Crystal record: TaNbW2Se6S2 (Pm)

TaNbW2Se6S2 was derived from TaNbW2Se8 (Pmm2; itself made from WSe2 by substitution) by replacing 25% of the Se by S in an ordered pattern.

Method
The geometry is from r2SCAN+D3(BJ) (VASP, 450 eV cutoff) under symmetry constraints. Values from PBE+D3(BJ) (GPAW) follow a separate relaxation.

Computing times, on virtual CPUs of a shared server
Method | k-points | One run
r2SCAN+D3(BJ) (VASP) | 9×3×6 | not given
PBE+D3(BJ) (GPAW) | 9×3×6 | 1.9 min on 8 CPUs
r2SCAN+rVV10 (VASP) | 9×3×6 | not given
One run is the wall time to compute the 12-atom cell from scratch, at fixed geometry with those k-points, plus any analysis of its bands, orbitals and charges, which differs between methods.

The density of states is a broadened average over interpolated bands, and can be 20% or more from the value at the Fermi level itself. The formation energy's elemental references include the S8 molecule. The k-mesh alone can make changes of about 3% in the density of states, so its trend here is hardly resolved.

Structure
Monoclinic, Pm (No. 6), with a = 5.797 Å, b = 3.342 Å, c = 12.821 Å, β = 90.1°
Se 1a (0.662, 0, 0.3733), 1b (0.834, 1/2, 0.8711), 1a (0.663, 0, 0.6332), 1b (0.166, 1/2, 0.3666), 1a (0.334, 0, 0.8742), 1a (0.336, 0, 0.1301)
S 1b (0.835, 1/2, 0.1177), 1b (0.170, 1/2, 0.6238)
Nb 1b (0.843, 1/2, 0.5033)
Ta 1a (0.320, 0, 0.5032)
W 1a (0.672, 0, 0.0016), 1b (0.164, 1/2, 0.0020)

Properties
Method | Formation energy (eV/atom) | Volume per atom (Å³) | Density of states within 0.4 eV of E_F (states/eV per atom)
r2SCAN+D3(BJ) | −0.854 | 20.70 | 0.32
PBE+D3(BJ) | −0.781 | 19.91 | 0.37

It has no band gap in r2SCAN+D3(BJ), and the states at the Fermi level are mainly Nb d and Ta d. The tight-binding model GFN1-xTB disagrees on the volume per atom, giving 17.93 Å³.